Relaxed structures: Ti2AuCu

Films of Ti2AuCu with (110) faces were cut to different thicknesses. Each has the bulk's composition, and bare surfaces. The in-plane lattice was held at the bulk's, and all atoms relaxed.

The (110) surface of Ti2AuCu (P4mm), 4.5 Å film, relaxed in PBEsol (Quantum ESPRESSO):
8
Lattice="5.9288 0 0 0 4.5113 0 0 0 15.2601" pbc="T T F"
Cu 5.163 0 6.449
Au 0.704 2.256 6.449
Ti 2.111 0 6.612
Ti 3.88 2.256 6.704
Ti 3.88 0 8.556
Ti 2.111 2.256 8.648
Au 0.704 0 8.811
Cu 5.163 2.256 8.811

The (110) surface of Ti2AuCu (P4mm), 6.8 Å film, relaxed in PBEsol (Quantum ESPRESSO):
12
Lattice="5.9288 0 0 0 4.5113 0 0 0 17.5201" pbc="T T F"
Cu 5.117 0 6.519
Au 0.73 2.256 6.474
Ti 2.127 0 6.554
Ti 3.884 2.256 6.647
Au 0.683 0 8.76
Ti 3.803 0 8.76
Ti 2.172 2.256 8.76
Cu 5.198 2.256 8.76
Ti 3.884 2.256 10.873
Ti 2.127 0 10.966
Cu 5.117 0 11.001
Au 0.73 2.256 11.046

The (110) surface of Ti2AuCu (P4mm), 9.0 Å film, relaxed in PBEsol (Quantum ESPRESSO):
16
Lattice="5.9288 0 0 0 4.5113 0 0 0 19.7802" pbc="T T F"
Cu 5.123 0 6.512
Au 0.729 2.256 6.497
Ti 2.124 0 6.559
Ti 3.892 2.256 6.649
Ti 3.81 0 8.717
Au 0.692 0 8.763
Ti 2.193 2.256 8.753
Cu 5.154 2.256 8.8
Ti 2.193 0 11.027
Cu 5.154 0 10.981
Au 0.692 2.256 11.017
Ti 3.81 2.256 11.063
Ti 3.892 0 13.131
Ti 2.124 2.256 13.221
Au 0.729 0 13.284
Cu 5.123 2.256 13.268
